Relaxed structures: Ni3Zn2Al

One point defect at a time was put into Ni3Zn2Al: Zn-on-Al antisite; Ni vacancy (14-fold site). The perfect cell has 24 atoms. Its lattice was held, and the atoms relaxed.

Ni3Zn2Al (P4/mmm), relaxed in PBE (VASP):
{"group": "P4/mmm", "cell": {"a": 2.782, "c": 9.404}, "sites": [["Al", "1d", 0.5, 0.5, 0.5], ["Ni", "1a", 0, 0, 0], ["Ni", "2g", 0, 0, 0.3402], ["Zn", "2h", 0.5, 0.5, 0.1678]]}

A neutral Zn-on-Al antisite in Ni3Zn2Al (P4/mmm), 24-atom cell, relaxed in PBE (VASP):
{"group": "I4/mmm", "cell": {"a": 5.563, "c": 18.809}, "sites": [["Al", "2a", 0, 0, 0], ["Al", "4c", 0, 0.5, 0], ["Ni", "8f", 0.25, 0.25, 0.25], ["Ni", "16m", 0.2481, 0.2481, 0.081], ["Zn", "2b", 0, 0, 0.5], ["Zn", "4e", 0, 0, 0.1665], ["Zn", "4e", 0, 0, 0.334], ["Zn", "8g", 0, 0.5, 0.1664]]}

A neutral Ni vacancy (14-fold site) in Ni3Zn2Al (P4/mmm), 24-atom cell, relaxed in PBE (VASP):
{"group": "I4mm", "cell": {"a": 5.563, "c": 18.809}, "sites": [["Al", "8c", 0.2481, 0.2481, 0.252], ["Ni", "2a", 0, 0, 0.1712], ["Ni", "2a", 0, 0, 0.5006], ["Ni", "2a", 0, 0, 0.6704], ["Ni", "2a", 0, 0, 0.8312], ["Ni", "2a", 0, 0, 0.9993], ["Ni", "4b", 0, 0.5, 0.1721], ["Ni", "4b", 0, 0.5, 0.3296], ["Ni", "4b", 0, 0.5, 0.4977], ["Zn", "8c", 0.2446, 0.2446, 0.4138], ["Zn", "8c", 0.2495, 0.2495, 0.084]]}
